Relaxed structures: MgMnSe2

Biaxial strain was applied to MgMnSe2 in the (001) plane. Positive strain is tensile. Indices refer to the conventional cell of the ordered crystal (Cm). On the hexagonal axes of the simpler crystal in which Mg and Mn aren't told apart, (001) is of the type {10-11}. The atoms and the rest of the lattice relaxed, so that the only stress is the imposed one.

MgMnSe2 (Cm), +0.5% biaxial strain in the (001) plane, spin-polarized, relaxed in PBE (VASP):
{"group": "Cm", "cell": {"a": 15.57, "b": 4.255, "c": 9.927, "beta": 105.01}, "sites": [["Mg", "2a", 0.2228, 0.5, 0.9458], ["Mg", "2a", 0.2775, 0.5, 0.5528], ["Mg", "2a", 0.4465, 0, 0.8892], ["Mn", "2a", 0.0559, 0, 0.6112], ["Mn", "2a", 0.1114, 0, 0.2232], ["Mn", "2a", 0.3899, 0, 0.2769], ["Se", "2a", 0.0976, 0.5, 0.0758], ["Se", "2a", 0.1495, 0.5, 0.6786], ["Se", "2a", 0.2635, 0, 0.3992], ["Se", "2a", 0.3195, 0, 0.0153], ["Se", "2a", 0.4313, 0.5, 0.7352], ["Se", "2a", 0.4847, 0.5, 0.3467]]}

MgMnSe2 (Cm), +1% biaxial strain in the (001) plane, spin-polarized, relaxed in PBE (VASP):
{"group": "Cm", "cell": {"a": 15.647, "b": 4.276, "c": 9.872, "beta": 105.14}, "sites": [["Mg", "2a", 0.2228, 0.5, 0.946], ["Mg", "2a", 0.2776, 0.5, 0.5532], ["Mg", "2a", 0.4466, 0, 0.8896], ["Mn", "2a", 0.0559, 0, 0.6115], ["Mn", "2a", 0.1116, 0, 0.2237], ["Mn", "2a", 0.39, 0, 0.2772], ["Se", "2a", 0.098, 0.5, 0.0764], ["Se", "2a", 0.1489, 0.5, 0.6773], ["Se", "2a", 0.2638, 0, 0.3997], ["Se", "2a", 0.319, 0, 0.0141], ["Se", "2a", 0.4316, 0.5, 0.7357], ["Se", "2a", 0.4842, 0.5, 0.3455]]}

MgMnSe2 (Cm), +1.5% biaxial strain in the (001) plane, spin-polarized, relaxed in PBE (VASP):
{"group": "Cm", "cell": {"a": 15.725, "b": 4.297, "c": 9.817, "beta": 105.27}, "sites": [["Mg", "2a", 0.2228, 0.5, 0.9462], ["Mg", "2a", 0.2777, 0.5, 0.5536], ["Mg", "2a", 0.4467, 0, 0.89], ["Mn", "2a", 0.056, 0, 0.6118], ["Mn", "2a", 0.1117, 0, 0.2241], ["Mn", "2a", 0.3901, 0, 0.2776], ["Se", "2a", 0.0983, 0.5, 0.0771], ["Se", "2a", 0.1484, 0.5, 0.676], ["Se", "2a", 0.2642, 0, 0.4001], ["Se", "2a", 0.3185, 0, 0.0129], ["Se", "2a", 0.4319, 0.5, 0.7362], ["Se", "2a", 0.4837, 0.5, 0.3442]]}

MgMnSe2 (Cm), +1.5% biaxial strain in the (001) plane, other dimensions held, spin-polarized, relaxed in PBE (VASP):
{"group": "Cm", "cell": {"a": 15.725, "b": 4.297, "c": 9.99, "beta": 105.1}, "sites": [["Mg", "2a", 0.2228, 0.5, 0.9459], ["Mg", "2a", 0.2775, 0.5, 0.5529], ["Mg", "2a", 0.4465, 0, 0.8894], ["Mn", "2a", 0.0557, 0, 0.6111], ["Mn", "2a", 0.1115, 0, 0.2233], ["Mn", "2a", 0.3899, 0, 0.2771], ["Se", "2a", 0.0978, 0.5, 0.0761], ["Se", "2a", 0.1492, 0.5, 0.6782], ["Se", "2a", 0.2636, 0, 0.3993], ["Se", "2a", 0.3194, 0, 0.0151], ["Se", "2a", 0.4315, 0.5, 0.7354], ["Se", "2a", 0.4846, 0.5, 0.3462]]}
